Relaxed structures: Ga3Ge

In Ga3Ge, every Ga atom was replaced by Al, Si or Sn. Each began in the structure of Ga3Ge, and the atoms and the lattice relaxed within its symmetry.

Ga3Ge (Fm-3m), relaxed in PBEsol (our DFT code):
{"group": "Fm-3m", "cell": {"a": 6.629}, "sites": [["Ga", "4a", 0, 0, 0], ["Ga", "8c", 0.25, 0.25, 0.25], ["Ge", "4b", 0, 0, 0.5]]}

Ga3Ge (Fm-3m), relaxed in LDA (Quantum ESPRESSO):
{"group": "Fm-3m", "cell": {"a": 6.556}, "sites": [["Ga", "4a", 0, 0, 0], ["Ga", "8c", 0.25, 0.25, 0.25], ["Ge", "4b", 0, 0, 0.5]]}

Ga3Ge (Fm-3m), relaxed in r2SCAN+rVV10 (our DFT code):
{"group": "Fm-3m", "cell": {"a": 6.629}, "sites": [["Ga", "4a", 0, 0, 0], ["Ga", "8c", 0.25, 0.25, 0.25], ["Ge", "4b", 0, 0, 0.5]]}

Ga3Ge (Fm-3m), relaxed in SCAN+rVV10 (VASP):
{"group": "Fm-3m", "cell": {"a": 6.621}, "sites": [["Ga", "4a", 0, 0, 0], ["Ga", "8c", 0.25, 0.25, 0.25], ["Ge", "4b", 0, 0, 0.5]]}

Ga3Ge (Fm-3m), relaxed in HSE06 (our DFT code):
{"group": "Fm-3m", "cell": {"a": 6.682}, "sites": [["Ga", "4a", 0, 0, 0], ["Ga", "8c", 0.25, 0.25, 0.25], ["Ge", "4b", 0, 0, 0.5]]}

Ga3Ge (Fm-3m), relaxed in HSE03 (our DFT code):
{"group": "Fm-3m", "cell": {"a": 6.691}, "sites": [["Ga", "4a", 0, 0, 0], ["Ga", "8c", 0.25, 0.25, 0.25], ["Ge", "4b", 0, 0, 0.5]]}

Ga3Ge (Fm-3m), relaxed in vdW-DF-cx (SIESTA):
{"group": "Fm-3m", "cell": {"a": 6.755}, "sites": [["Ga", "4a", 0, 0, 0], ["Ga", "8c", 0.25, 0.25, 0.25], ["Ge", "4b", 0, 0, 0.5]]}

Al3Ge (Fm-3m), unstable to distortion according to a learned potential, relaxed in PBEsol (our DFT code):
{"group": "Fm-3m", "cell": {"a": 6.496}, "sites": [["Al", "4a", 0, 0, 0], ["Al", "8c", 0.25, 0.25, 0.25], ["Ge", "4b", 0, 0, 0.5]]}

Al3Ge (Fm-3m), unstable to distortion according to a learned potential, relaxed in LDA (Quantum ESPRESSO):
{"group": "Fm-3m", "cell": {"a": 6.451}, "sites": [["Al", "4a", 0, 0, 0], ["Al", "8c", 0.25, 0.25, 0.25], ["Ge", "4b", 0, 0, 0.5]]}

Al3Ge (Fm-3m), unstable to distortion according to a learned potential, relaxed in r2SCAN+rVV10 (our DFT code):
{"group": "Fm-3m", "cell": {"a": 6.453}, "sites": [["Al", "4a", 0, 0, 0], ["Al", "8c", 0.25, 0.25, 0.25], ["Ge", "4b", 0, 0, 0.5]]}

Al3Ge (Fm-3m), unstable to distortion according to a learned potential, relaxed in SCAN+rVV10 (VASP):
{"group": "Fm-3m", "cell": {"a": 6.452}, "sites": [["Al", "4a", 0, 0, 0], ["Al", "8c", 0.25, 0.25, 0.25], ["Ge", "4b", 0, 0, 0.5]]}

Al3Ge (Fm-3m), unstable to distortion according to a learned potential, relaxed in HSE06 (our DFT code):
{"group": "Fm-3m", "cell": {"a": 6.524}, "sites": [["Al", "4a", 0, 0, 0], ["Al", "8c", 0.25, 0.25, 0.25], ["Ge", "4b", 0, 0, 0.5]]}

Al3Ge (Fm-3m), unstable to distortion according to a learned potential, relaxed in HSE03 (our DFT code):
{"group": "Fm-3m", "cell": {"a": 6.529}, "sites": [["Al", "4a", 0, 0, 0], ["Al", "8c", 0.25, 0.25, 0.25], ["Ge", "4b", 0, 0, 0.5]]}

Al3Ge (Fm-3m), unstable to distortion according to a learned potential, relaxed in vdW-DF-cx (SIESTA):
{"group": "Fm-3m", "cell": {"a": 6.579}, "sites": [["Al", "4a", 0, 0, 0], ["Al", "8c", 0.25, 0.25, 0.25], ["Ge", "4b", 0, 0, 0.5]]}

Si3Ge (Fm-3m), unstable to distortion according to a learned potential, relaxed in r2SCAN (our DFT code):
{"group": "Fm-3m", "cell": {"a": 6.289}, "sites": [["Ge", "4b", 0, 0, 0.5], ["Si", "4a", 0, 0, 0], ["Si", "8c", 0.25, 0.25, 0.25]]}

Si3Ge (Fm-3m), unstable to distortion according to a learned potential, relaxed in PBEsol (our DFT code):
{"group": "Fm-3m", "cell": {"a": 6.273}, "sites": [["Ge", "4b", 0, 0, 0.5], ["Si", "4a", 0, 0, 0], ["Si", "8c", 0.25, 0.25, 0.25]]}

Si3Ge (Fm-3m), unstable to distortion according to a learned potential, relaxed in LDA (Quantum ESPRESSO):
{"group": "Fm-3m", "cell": {"a": 6.246}, "sites": [["Ge", "4b", 0, 0, 0.5], ["Si", "4a", 0, 0, 0], ["Si", "8c", 0.25, 0.25, 0.25]]}

Si3Ge (Fm-3m), unstable to distortion according to a learned potential, relaxed in r2SCAN+rVV10 (our DFT code):
{"group": "Fm-3m", "cell": {"a": 6.272}, "sites": [["Ge", "4b", 0, 0, 0.5], ["Si", "4a", 0, 0, 0], ["Si", "8c", 0.25, 0.25, 0.25]]}

Si3Ge (Fm-3m), unstable to distortion according to a learned potential, relaxed in SCAN+rVV10 (VASP):
{"group": "Fm-3m", "cell": {"a": 6.227}, "sites": [["Ge", "4b", 0, 0, 0.5], ["Si", "4a", 0, 0, 0], ["Si", "8c", 0.25, 0.25, 0.25]]}

Si3Ge (Fm-3m), unstable to distortion according to a learned potential, relaxed in HSE06 (our DFT code):
{"group": "Fm-3m", "cell": {"a": 6.27}, "sites": [["Ge", "4b", 0, 0, 0.5], ["Si", "4a", 0, 0, 0], ["Si", "8c", 0.25, 0.25, 0.25]]}

Si3Ge (Fm-3m), unstable to distortion according to a learned potential, relaxed in HSE03 (our DFT code):
{"group": "Fm-3m", "cell": {"a": 6.277}, "sites": [["Ge", "4b", 0, 0, 0.5], ["Si", "4a", 0, 0, 0], ["Si", "8c", 0.25, 0.25, 0.25]]}

Si3Ge (Fm-3m), unstable to distortion according to a learned potential, relaxed in vdW-DF-cx (SIESTA):
{"group": "Fm-3m", "cell": {"a": 6.38}, "sites": [["Ge", "4b", 0, 0, 0.5], ["Si", "4a", 0, 0, 0], ["Si", "8c", 0.25, 0.25, 0.25]]}

Sn3Ge (Fm-3m), unstable to distortion according to a learned potential, relaxed in r2SCAN (our DFT code):
{"group": "Fm-3m", "cell": {"a": 7.351}, "sites": [["Ge", "4b", 0, 0, 0.5], ["Sn", "4a", 0, 0, 0], ["Sn", "8c", 0.25, 0.25, 0.25]]}

Sn3Ge (Fm-3m), unstable to distortion according to a learned potential, relaxed in PBEsol (our DFT code):
{"group": "Fm-3m", "cell": {"a": 7.282}, "sites": [["Ge", "4b", 0, 0, 0.5], ["Sn", "4a", 0, 0, 0], ["Sn", "8c", 0.25, 0.25, 0.25]]}

Sn3Ge (Fm-3m), unstable to distortion according to a learned potential, relaxed in LDA (Quantum ESPRESSO):
{"group": "Fm-3m", "cell": {"a": 7.215}, "sites": [["Ge", "4b", 0, 0, 0.5], ["Sn", "4a", 0, 0, 0], ["Sn", "8c", 0.25, 0.25, 0.25]]}

Sn3Ge (Fm-3m), unstable to distortion according to a learned potential, relaxed in r2SCAN+rVV10 (our DFT code):
{"group": "Fm-3m", "cell": {"a": 7.309}, "sites": [["Ge", "4b", 0, 0, 0.5], ["Sn", "4a", 0, 0, 0], ["Sn", "8c", 0.25, 0.25, 0.25]]}

Sn3Ge (Fm-3m), unstable to distortion according to a learned potential, relaxed in SCAN+rVV10 (VASP):
{"group": "Fm-3m", "cell": {"a": 7.29}, "sites": [["Ge", "4b", 0, 0, 0.5], ["Sn", "4a", 0, 0, 0], ["Sn", "8c", 0.25, 0.25, 0.25]]}

Sn3Ge (Fm-3m), unstable to distortion according to a learned potential, relaxed in HSE06 (our DFT code):
{"group": "Fm-3m", "cell": {"a": 7.339}, "sites": [["Ge", "4b", 0, 0, 0.5], ["Sn", "4a", 0, 0, 0], ["Sn", "8c", 0.25, 0.25, 0.25]]}

Sn3Ge (Fm-3m), unstable to distortion according to a learned potential, relaxed in HSE03 (our DFT code):
{"group": "Fm-3m", "cell": {"a": 7.35}, "sites": [["Ge", "4b", 0, 0, 0.5], ["Sn", "4a", 0, 0, 0], ["Sn", "8c", 0.25, 0.25, 0.25]]}

Sn3Ge (Fm-3m), unstable to distortion according to a learned potential, relaxed in vdW-DF-cx (SIESTA):
{"group": "Fm-3m", "cell": {"a": 7.385}, "sites": [["Ge", "4b", 0, 0, 0.5], ["Sn", "4a", 0, 0, 0], ["Sn", "8c", 0.25, 0.25, 0.25]]}

Si3Ge (Fm-3m), held on the lattice of Ga3Ge, relaxed in r2SCAN (our DFT code):
{"group": "Fm-3m", "cell": {"a": 6.665}, "sites": [["Ge", "4b", 0, 0, 0.5], ["Si", "4a", 0, 0, 0], ["Si", "8c", 0.25, 0.25, 0.25]]}

Si3Ge (Fm-3m), held on the lattice of Ga3Ge, relaxed in PBEsol (our DFT code):
{"group": "Fm-3m", "cell": {"a": 6.629}, "sites": [["Ge", "4b", 0, 0, 0.5], ["Si", "4a", 0, 0, 0], ["Si", "8c", 0.25, 0.25, 0.25]]}

Si3Ge (Fm-3m), held on the lattice of Ga3Ge, relaxed in LDA (Quantum ESPRESSO):
{"group": "Fm-3m", "cell": {"a": 6.556}, "sites": [["Ge", "4b", 0, 0, 0.5], ["Si", "4a", 0, 0, 0], ["Si", "8c", 0.25, 0.25, 0.25]]}

Si3Ge (Fm-3m), held on the lattice of Ga3Ge, relaxed in r2SCAN+rVV10 (our DFT code):
{"group": "Fm-3m", "cell": {"a": 6.629}, "sites": [["Ge", "4b", 0, 0, 0.5], ["Si", "4a", 0, 0, 0], ["Si", "8c", 0.25, 0.25, 0.25]]}

Si3Ge (Fm-3m), held on the lattice of Ga3Ge, relaxed in SCAN+rVV10 (VASP):
{"group": "Fm-3m", "cell": {"a": 6.62}, "sites": [["Ge", "4b", 0, 0, 0.5], ["Si", "4a", 0, 0, 0], ["Si", "8c", 0.25, 0.25, 0.25]]}

Si3Ge (Fm-3m), held on the lattice of Ga3Ge, relaxed in HSE06 (our DFT code):
{"group": "Fm-3m", "cell": {"a": 6.682}, "sites": [["Ge", "4b", 0, 0, 0.5], ["Si", "4a", 0, 0, 0], ["Si", "8c", 0.25, 0.25, 0.25]]}

Si3Ge (Fm-3m), held on the lattice of Ga3Ge, relaxed in HSE03 (our DFT code):
{"group": "Fm-3m", "cell": {"a": 6.691}, "sites": [["Ge", "4b", 0, 0, 0.5], ["Si", "4a", 0, 0, 0], ["Si", "8c", 0.25, 0.25, 0.25]]}

Si3Ge (Fm-3m), held on the lattice of Ga3Ge, relaxed in vdW-DF-cx (SIESTA):
{"group": "Fm-3m", "cell": {"a": 6.755}, "sites": [["Ge", "4b", 0, 0, 0.5], ["Si", "4a", 0, 0, 0], ["Si", "8c", 0.25, 0.25, 0.25]]}
